Relaxed structures: Y3RhSi3

One point defect at a time was put into Y3RhSi3: Si vacancy (next to 3 Rh, 1 Si and 5 Y); Y vacancy (16-fold site); Y interstitial. The perfect cell has 28 atoms. Its lattice was held, and the atoms relaxed.

A neutral Si vacancy (next to 3 Rh, 1 Si and 5 Y) in Y3RhSi3 (P-1), 28-atom cell, relaxed in r2SCAN:
27
Lattice="5.2918 2.1129 0.0005 -5.2918 6.3388 -0.0005 0.4563 -2.1129 12.6718" pbc="T T T"
Si 0.826 2.086 0.96
Y 3.823 2.1 1.004
Y -1.477 4.235 1.01
Si 0.818 6.357 0.963
Si -0.653 2.095 2.947
Y 1.475 4.216 2.877
Si -0.674 6.354 2.962
Y -3.825 6.336 3.073
Y 3.781 2.149 4.813
Y -1.533 4.188 4.76
Rh 0.586 2.24 5.146
Rh 0.56 6.191 5.129
Si 1.73 4.226 5.792
Si -1.166 2.124 6.858
Si -1.067 6.355 6.895
Rh -0.09 4.219 7.434
Rh -0.352 0.026 7.671
Y 1.972 1.992 7.809
Y -3.322 4.355 7.778
Si 1.128 4.234 9.646
Si 1.086 -0.007 9.734
Y 4.229 -0.015 9.778
Y -1.043 2.122 9.782
Si -0.347 -0.007 11.745
Y 1.926 2.123 11.7
Y -3.362 4.216 11.662
Si -0.336 4.233 11.698

A neutral Si vacancy (next to 3 Rh, 1 Si and 5 Y) in Y3RhSi3 (P-1), 28-atom cell, relaxed in PBEsol:
27
Lattice="5.2451 2.093 0.0004 -5.2451 6.2791 -0.0004 0.452 -2.0931 12.5449" pbc="T T T"
Si 0.823 2.061 0.951
Y 3.789 2.08 0.993
Y -1.462 4.196 0.999
Si 0.817 6.302 0.953
Y 1.464 4.177 2.843
Si -0.653 2.077 2.927
Si -0.669 6.292 2.936
Y -3.795 6.275 3.064
Y 3.714 2.125 4.749
Y -1.532 4.15 4.707
Rh 0.567 2.183 5.115
Rh 0.554 6.16 5.087
Si 1.703 4.181 5.726
Si -1.193 2.102 6.799
Si -1.083 6.296 6.825
Rh -0.106 4.179 7.364
Rh -0.285 0.028 7.537
Y 1.985 1.993 7.749
Y -3.271 4.297 7.712
Si 1.128 4.197 9.545
Si 1.086 -0.006 9.622
Y 4.194 -0.01 9.68
Y -1.028 2.103 9.687
Y -3.328 4.181 11.544
Si -0.352 -0.006 11.627
Y 1.91 2.1 11.577
Si -0.332 4.194 11.588

A neutral Y vacancy (16-fold site) in Y3RhSi3 (P-1), 28-atom cell, relaxed in r2SCAN:
27
Lattice="5.2918 2.1129 0.0005 -5.2918 6.3388 -0.0005 0.4563 -2.1129 12.6718" pbc="T T T"
Si 0.81 2.111 0.975
Y 3.84 2.099 0.99
Y -1.456 4.234 1.044
Si 0.831 6.332 1.003
Y 1.541 4.17 2.909
Y 1.446 0.039 3.004
Si -0.62 2.087 3.011
Si -0.607 6.368 3.03
Y -1.559 4.231 4.752
Rh 0.556 2.121 5.281
Rh 0.609 6.342 5.267
Si 1.601 4.215 5.791
Si 1.663 0.017 5.855
Si -1.241 2.066 6.816
Si -1.232 6.396 6.812
Rh -0.143 0.002 7.411
Rh -0.193 4.237 7.403
Y 2.07 2.135 7.854
Y -3.238 4.203 7.889
Si 1.092 0 9.644
Si 1.101 4.221 9.657
Y 4.271 -0.009 9.752
Y -1.013 2.119 9.75
Si -0.37 0.002 11.701
Y 1.935 2.112 11.658
Y -3.355 4.222 11.663
Si -0.357 4.221 11.727

A neutral Y vacancy (16-fold site) in Y3RhSi3 (P-1), 28-atom cell, relaxed in PBEsol:
27
Lattice="5.2451 2.093 0.0004 -5.2451 6.2791 -0.0004 0.452 -2.0931 12.5449" pbc="T T T"
Si 0.796 2.09 0.957
Y 3.798 2.079 0.976
Y -1.447 4.195 1.036
Si 0.823 6.276 0.989
Y 1.527 4.128 2.876
Y 1.45 0.044 2.96
Si -0.628 2.056 2.995
Si -0.609 6.319 3.014
Y -1.562 4.189 4.695
Rh 0.556 2.095 5.216
Rh 0.6 6.289 5.208
Si 1.605 4.174 5.728
Si 1.661 0.018 5.787
Si -1.236 2.049 6.747
Si -1.226 6.329 6.752
Rh -0.142 0.002 7.339
Rh -0.183 4.193 7.333
Y 2.059 2.11 7.789
Y -3.2 4.167 7.817
Si 1.086 0.001 9.545
Si 1.091 4.181 9.553
Y 4.229 -0.007 9.661
Y -1.012 2.097 9.655
Y 1.914 2.095 11.543
Y -3.325 4.181 11.545
Si -0.369 0.003 11.592
Si -0.353 4.18 11.614

A neutral Y interstitial in Y3RhSi3 (P-1), 28-atom cell, relaxed in r2SCAN (doubtful: the result may have an error that comes from the set-up or the analysis):
29
Lattice="5.2918 2.1129 0.0005 -5.2918 6.3388 -0.0005 0.4563 -2.1129 12.6718" pbc="T T T"
Y 3.733 2.115 1.123
Y -1.545 4.254 1.07
Si 0.746 6.316 1.091
Si 0.763 2.155 1.154
Y 1.37 4.259 2.976
Y -3.94 6.33 2.964
Si -0.786 6.346 3.043
Si -0.733 2.135 3.115
Y 3.619 2.135 4.829
Y -1.692 4.244 4.808
Rh 0.437 6.352 5.212
Rh 0.457 2.138 5.35
Si 1.601 0.074 5.749
Si 1.616 4.198 5.764
Si -1.381 2.158 6.994
Si -1.378 6.323 6.966
Rh -0.266 0.016 7.387
Rh -0.254 4.235 7.413
Y -3.633 4.275 7.6
Y 2.002 2.163 7.924
Y -1.984 4.011 9.6
Si 1.055 4.231 9.742
Si 1.572 -0.065 9.775
Y -0.683 1.652 9.834
Y 4.513 0.3 9.916
Y 1.969 2.122 11.805
Si -0.34 4.239 11.82
Si -0.38 -0.008 12.004
Y -3.441 4.266 12.046

A neutral Y interstitial in Y3RhSi3 (P-1), 28-atom cell, relaxed in PBEsol (doubtful: the result may have an error that comes from the set-up or the analysis):
29
Lattice="5.2451 2.093 0.0004 -5.2451 6.2791 -0.0004 0.452 -2.0931 12.5449" pbc="T T T"
Si 0.768 2.142 1.135
Y 3.7 2.101 1.109
Y -1.532 4.208 1.056
Si 0.74 6.25 1.076
Y 1.364 4.218 2.942
Y -3.905 6.272 2.927
Si -0.791 6.284 3.012
Si -0.737 2.117 3.08
Y 3.579 2.114 4.774
Y -1.686 4.205 4.756
Rh 0.43 6.291 5.16
Rh 0.448 2.117 5.291
Si 1.592 0.069 5.69
Si 1.604 4.161 5.706
Si -1.374 2.135 6.923
Si -1.369 6.265 6.906
Rh -0.241 0.021 7.336
Rh -0.241 4.189 7.359
Y -3.581 4.232 7.529
Y 1.991 2.139 7.851
Y -1.979 3.973 9.528
Si 1.041 4.193 9.631
Si 1.526 -0.064 9.675
Y -0.684 1.654 9.736
Y 4.458 0.291 9.813
Y 1.961 2.107 11.679
Si -0.337 4.199 11.709
Si -0.349 -0.008 11.864
Y -3.41 4.219 11.927
